Relaxed structures: Sn2Ge2H

The hydrogen that caps both faces of a (0001) film of SnGe was replaced by F, Cl or Br. The film has 10 atoms in its cell. They relaxed, at the in-plane lattice that an earlier step gave it.

A sheet of Sn2Ge2H, relaxed in PBEsol (GPAW):
10
Lattice="4.3239 0 0 -2.1619 3.7446 0 0 0 27.7914" pbc="T T F"
H 0 0 6.577
Sn 0 0 8.311
Ge 0 2.496 9.15
Ge 0 2.496 11.606
Sn 2.162 1.248 12.485
Sn 2.162 1.248 15.306
Ge 0 0 16.186
Ge 0 0 18.641
Sn 0 2.496 19.481
H 0 2.496 21.214

A sheet of Sn2Ge2H, with F for the outermost H, relaxed in PBEsol (GPAW):
10
Lattice="4.3239 0 0 -2.1619 3.7446 0 0 0 27.9236" pbc="T T F"
F 0 0 6.481
Sn 0 0 8.403
Ge 0 2.496 9.194
Ge 0 2.496 11.659
Sn 2.162 1.248 12.551
Sn 2.162 1.248 15.373
Ge 0 0 16.264
Ge 0 0 18.73
Sn 0 2.496 19.521
F 0 2.496 21.443

A sheet of Sn2Ge2H, with Cl for the outermost H, relaxed in PBEsol (GPAW):
10
Lattice="4.3239 0 0 -2.1619 3.7446 0 0 0 28.8236" pbc="T T F"
Cl 0 0 6.487
Sn 0 0 8.819
Ge 0 2.496 9.645
Ge 0 2.496 12.11
Sn 2.162 1.248 13
Sn 2.162 1.248 15.823
Ge 0 0 16.713
Ge 0 0 19.178
Sn 0 2.496 20.005
Cl 0 2.496 22.337

A sheet of Sn2Ge2H, with Br for the outermost H, relaxed in PBEsol (GPAW):
10
Lattice="4.3239 0 0 -2.1619 3.7446 0 0 0 29.1836" pbc="T T F"
Br 0 0 6.507
Sn 0 0 8.989
Ge 0 2.496 9.824
Ge 0 2.496 12.29
Sn 2.162 1.248 13.18
Sn 2.162 1.248 16.004
Ge 0 0 16.894
Ge 0 0 19.36
Sn 0 2.496 20.195
Br 0 2.496 22.676
